Computed properties of ZrPt6Bi (P4/mmm)

ZrPt6Bi was built from ZrPt6Sb (P4/mmm) by replacing Sb by Bi.

How was it computed?
The geometry is from r2SCAN (VASP, 450 eV cutoff) under symmetry constraints. Single-point runs followed with the hybrid HSE06 (VASP). Values from PBEsol (VASP) and the machine-learned potential MACE-MPA-0 follow a separate relaxation.

Computing times, on virtual CPUs of a shared Intel Xeon server
Method | k-points | One run
r2SCAN (VASP) | 9×9×5 | not given
r2SCAN (GPAW) | 9×9×5 | 2.3 min on 8 CPUs
PBEsol (VASP) | 9×9×5 | not given
revTPSS (VASP) | 9×9×5 | not given
MS0 (VASP) | 9×9×5 | not given
HSE06 (VASP) | 8×8×4 | not given
MACE-MPA-0 | n/a | under 1 s on 1 CPU
One run is the wall time to compute the 8-atom cell from scratch, at fixed geometry with those k-points, plus any analysis of its bands, orbitals and charges, which differs between methods. HSE06 (VASP) takes its exact exchange from every second k-point along each axis.

HSE06 tends to make a metal's bands too wide and its moments too large, so a GGA is often nearer to measurement. The density of states is a broadened average over interpolated bands, and can be 20% or more from the value at the Fermi level itself.

Where are the atoms?
The crystal is tetragonal (P4/mmm). Its primitive cell in extended XYZ format, in Å:
8
Lattice="4.0746 0 0 0 4.0746 0 0 0 8.2204" pbc="T T T"
Zr 0 0 0
Bi 0 0 4.11
Pt 2.037 2.037 0
Pt 2.037 2.037 4.11
Pt 0 2.037 1.936
Pt 0 2.037 6.285
Pt 2.037 0 1.936
Pt 2.037 0 6.285

What does the calculation predict?
Property | r2SCAN | HSE06 | PBEsol | MACE-MPA-0
Formation energy (eV/atom) | −0.544 | n/a | −0.521 | −0.543
Volume per atom (Å³) | 17.06 | n/a | 16.69 | 17.42
Bulk modulus (GPa) | n/a | n/a | n/a | 201
Density of states at E_F (states/eV per atom) | 0.55 | 0.32 | 0.59 | n/a

It has no band gap in r2SCAN, and the states at the Fermi level are mainly Pt d. It has none in HSE06 either.

What is known of its stability?
At 0 K, MACE-MPA-0 finds no imaginary vibration in a supercell of 32 atoms.